Computed properties of In4Al2N4AsP (Cm)

In4Al2N4AsP was built from In2AlN2P (Cm; itself made from InN by substitution) by replacing 50% of the P by As in an ordered pattern.

We optimised the atoms and lattice with plane-wave r2SCAN in VASP, keeping the symmetry. For comparison we relaxed it with PBEsol (VASP) and the machine-learned potential SevenNet-0+D3(BJ).

Computing times, on virtual CPUs of a shared Intel Xeon server
Method | k-points | One run
r2SCAN (VASP) | 7×7×3 | 3.3 min on 6 CPUs
PBEsol (VASP) | 7×7×3 | 3.6 min on 2 CPUs
MS2 (VASP) | 7×7×3 | 10 min on 2 CPUs
HSE06 (VASP) | 4×4×2 | 8.2 min on 16 CPUs
SevenNet-0+D3(BJ) | n/a | under 1 s on 1 CPU
One run is the wall time to compute the 12-atom cell from scratch, at fixed geometry with those k-points, plus any analysis of its bands, orbitals and charges, which differs between methods.

The formation energy's elemental references include orthorhombic P.

Formation energy (eV/atom): r2SCAN gives −0.361, PBEsol gives −0.232, SevenNet-0+D3(BJ) gives −0.186
Volume per atom (Å³): r2SCAN gives 17.20, PBEsol gives 17.10, SevenNet-0+D3(BJ) gives 17.28
Bulk modulus (GPa): SevenNet-0+D3(BJ) gives 87

It has no band gap in r2SCAN.

At 0 K, SevenNet-0+D3(BJ) finds no imaginary vibration in a supercell of 48 atoms.

The crystal is monoclinic (Cm). Its primitive cell in POSCAR format:
In4Al2N4AsP
1.0
0 -3.6943 0
-6.6182 1.8472 0.0613
2.2585 0 -8.4625
N Al As P In
4 2 1 1 4
Direct
0.1565 0.313 0.1805
0.4182 0.8364 0.2213
0.4899 0.9798 0.8447
0.8223 0.6446 0.5021
0.2769 0.5538 0.0955
0.5956 0.1912 0.7434
0.7643 0.5286 0.9227
0.0948 0.1896 0.5843
0.5546 0.1093 0.106
0.899 0.798 0.7587
0.9354 0.8708 0.3615
0.2325 0.4649 0.4391